Computed properties of Ga3Bi3Al2O12 (R3)

This crystal was built from In3AlO6 (R3; itself made from In2O3 by substitution) by replacing In by Bi, then replacing 50% of the Bi by Ga in an ordered pattern.

How was it computed?
Structure relaxed by PBEsol in the program Quantum ESPRESSO. Also run on that structure: the hybrid PBE0@PBE (GPAW).

Computing times, on virtual CPUs of a shared server
Method | k-points | One run
PBEsol (Quantum ESPRESSO) | 3×3×3 | 3.5 min on 4 CPUs
r2SCAN (VASP) | 3×3×3 | not given
PBE0@PBE (GPAW) | 2×2×2 | not given
One run is the wall time to compute the 20-atom cell from scratch, at fixed geometry with those k-points, plus any analysis of its bands, orbitals and charges, which differs between methods.

The cell's proportions changed by 25% as it relaxed. Its cell repeats the parent's along one axis only, so it is a superlattice, whose gap and energy can be far from those of a well-mixed alloy. The PBE0@PBE k-mesh misses a band edge, which was reached by a step of 0.37 eV along the PBEsol bands. Spin-orbit coupling is left out of the properties listed below, though the crystal holds Bi. In PBEsol, the conduction edge lies off the points of symmetry and was only roughly located, which at times puts the electron mass 10% or more off.

Where are the atoms?
data_Ga3Bi3Al2O12
_symmetry_space_group_name_H-M 'R3'
_symmetry_Int_Tables_number 146
_cell_length_a 5.148
_cell_length_b 5.148
_cell_length_c 32.396
_cell_angle_alpha 90
_cell_angle_beta 90
_cell_angle_gamma 120
loop_
_atom_site_label
_atom_site_fract_x
_atom_site_fract_y
_atom_site_fract_z
O1 0.0232 0.3382 0.1045
O2 0.0048 0.3447 0.294
O3 0.2589 0.3566 0.0368
O4 0.637 0.0176 0.2287
Al1 0 0 0.9319
Al2 0 0 0.408
Bi1 0 0 0.684
Bi2 0 0 0.2009
Ga1 0 0 0.591
Ga2 0 0 0.0689
Bi3 0 0 0.8037
Ga3 0 0 0.3194

What does the calculation predict?
Band gap (eV): PBEsol gives 1.95, PBE0@PBE gives 3.86
Formation energy (eV/atom): PBEsol gives −1.856
Volume per atom (Å³): PBEsol gives 12.39
Harmonic-mean electron mass (m_e): PBEsol gives 1.751

In PBEsol the gap is indirect; the valence edge is mainly O p; the conduction edge is mainly Bi p and O p. PBE in the program VASP disagrees on the volume per atom, giving 13.55 Å³. The machine-learned potential SevenNet-l3i5 has no result, as it relaxes the crystal to another structure.